Crystal record: PdAgSn2 (P-3m1)

PdAgSn2 was modelled from PdAgIn2 (P-3m1; itself made from Ag by substitution) by replacing In by Sn.

We optimised the atoms and lattice with plane-wave PBEsol in our DFT code, keeping the symmetry. For comparison we relaxed it with the machine-learned potential PET-MAD-S 1.6.

Computing times, on virtual CPUs of a shared Intel Xeon (Granite Rapids) server
Method | k-points | One run
PBEsol (our DFT code) | 14×14×5 | 41 s on 1 CPU
r2SCAN (our DFT code) | 14×14×5 | 58 s on 1 CPU
PET-MAD-S 1.6 | n/a | under 1 s on 1 CPU
One run is the wall time to compute the 4-atom cell from scratch, at fixed geometry with those k-points, plus any analysis of its bands, orbitals and charges, which differs between methods.

A machine-learned potential finds that this structure, once disturbed, distorts and gains at least 85 meV per atom. The plasma energy is the unscreened one, from the bands' slopes on the Fermi surface, which was sampled on a fine grid of its own, and not on the k-mesh. It is not the plasmon's energy, which is shifted by transitions between bands. Among metals that have been measured, Drude fits to optical data mostly come within 10% of such values for simple and noble metals. They are up to about 40% lower for transition metals and their compounds, and lower still for strongly correlated ones. The mean over directions is a root mean square. The product ρλ of resistivity and mean free path follows from the Fermi surface alone, which was sampled on a fine grid of its own, and not on the k-mesh. It assumes one mean free path λ for all electrons, and gives neither ρ nor λ by itself. The smaller it is, the less resistivity a thin film's or wire's surfaces add. As a guide to real films it is rough: among metals that have been measured, fits to resistivity against thickness match it for some, and are larger for most, at times tenfold. The mean over directions is a harmonic one.

The crystal is trigonal (P-3m1). Its primitive cell in extended XYZ format, in Å:
4
Lattice="3.2951 0 0 -1.6476 2.8536 0 0 0 8.5523" pbc="T T T"
Pd 0 0 4.276
Ag 0 0 0
Sn 0 1.902 2.273
Sn 1.648 0.951 6.279

At 0 K, PBEsol finds almost no stiffness against one strain.

Property | Method and value
Formation energy (eV/atom) | PBEsol gives −0.153, PET-MAD-S 1.6 gives −0.079
Volume per atom (Å³) | PBEsol gives 20.10, PET-MAD-S 1.6 gives 20.60
Drude plasma energy (mean over directions), in eV | PBEsol gives 6.89
Resistivity times mean free path, ρλ (mean over directions), in 10⁻¹⁶ Ω m² | PBEsol gives 10.0

It has no band gap in PBEsol. RPBE in the program VASP disagrees on the volume per atom, giving 22.09 Å³.